Relaxed structures: HfWVC3

In HfWVC3, every V atom was replaced by Cr or Nb. Each began in the structure of HfWVC3, and the atoms and the lattice relaxed within its symmetry.

HfWVC3 (P3m1), relaxed in r2SCAN (VASP):
{"group": "P3m1", "cell": {"a": 3.123, "c": 7.484}, "sites": [["C", "1a", 0, 0, 0.0092], ["C", "1b", "1/3", "2/3", 0.6788], ["C", "1c", "2/3", "1/3", 0.3172], ["Hf", "1a", 0, 0, 0.4919], ["V", "1b", "1/3", "2/3", 0.1527], ["W", "1c", "2/3", "1/3", 0.8503]]}

HfWNbC3 (P3m1), held on the lattice of HfWVC3, relaxed in PBE (VASP):
{"group": "P3m1", "cell": {"a": 3.126, "c": 7.538}, "sites": [["C", "1a", 0, 0, 0.9938], ["C", "1b", "1/3", "2/3", 0.6784], ["C", "1c", "2/3", "1/3", 0.3276], ["Hf", "1a", 0, 0, 0.5025], ["Nb", "1b", "1/3", "2/3", 0.1591], ["W", "1c", "2/3", "1/3", 0.8386]]}
